Mg4SnSi3N8 (P3m1)

Mg4SnSi3N8 was built from MgGeN2 (P3m1; itself made from AlN by substitution) by replacing Ge by Si, then replacing 25% of the Si by Sn in an ordered pattern.

The DFT code relaxed the cell in PBEsol, with the DFT code's soft PAW datasets, plane waves to 420 eV, Gaussian smearing of 0.02 eV. That geometry also served for the hybrid HSE06+D3(BJ)-ATM. A copy was also relaxed with the machine-learned potential PET-OMAD-S+D3(BJ).

Computing times, on virtual CPUs of a shared Intel Xeon (Granite Rapids) server
Method | k-points | One run
PBEsol | 5×5×5 | 77 s on 1 CPU
HSE06+D3(BJ)-ATM | 3×3×3 | 3 min on 1 CPU
PET-OMAD-S+D3(BJ) | n/a | under 1 s on 1 CPU
One run is the wall time to compute the 16-atom cell from scratch, at fixed geometry with those k-points, plus any analysis of its bands, orbitals and charges, which differs between methods.

The crystal is trigonal (P3m1). Its primitive cell in extended XYZ format, in Å:
16
Lattice="0 0 -5.33 -3.1653 -5.4824 0 -6.3305 0 0" pbc="T T T"
N -4.748 -2.741 -0.553
N -1.583 -2.563 -0.567
N -3.011 -0.089 -0.567
N -0.154 -0.089 -0.567
N -7.913 -4.569 -3.16
N -4.748 -4.567 -3.562
N -6.329 -1.829 -3.562
N -3.167 -1.829 -3.562
Mg -4.748 -2.741 -2.782
Mg -1.583 -2.668 -2.702
Mg -3.102 -0.036 -2.702
Mg -0.063 -0.036 -2.702
Sn -7.913 -4.569 -5.137
Si -4.748 -4.606 -5.211
Si -6.363 -1.809 -5.211
Si -3.133 -1.809 -5.211

Property | PBEsol | HSE06+D3(BJ)-ATM | PET-OMAD-S+D3(BJ)
Band gap (eV) | 0.86 | 2.12 | n/a
Formation energy (eV/atom) | −0.774 | n/a | −0.897
Volume per atom (Å³) | 11.56 | n/a | 11.33
Bulk modulus (GPa) | 146 | n/a | 153

In PBEsol the gap is direct in this ordered cell; the valence edge is mainly N p.

At 0 K, PBEsol finds no imaginary vibration at the zone centre. Its PBEsol energy of mixing from MgSiN2 and MgSnN2 in the P3m1 structure is −4 meV/atom.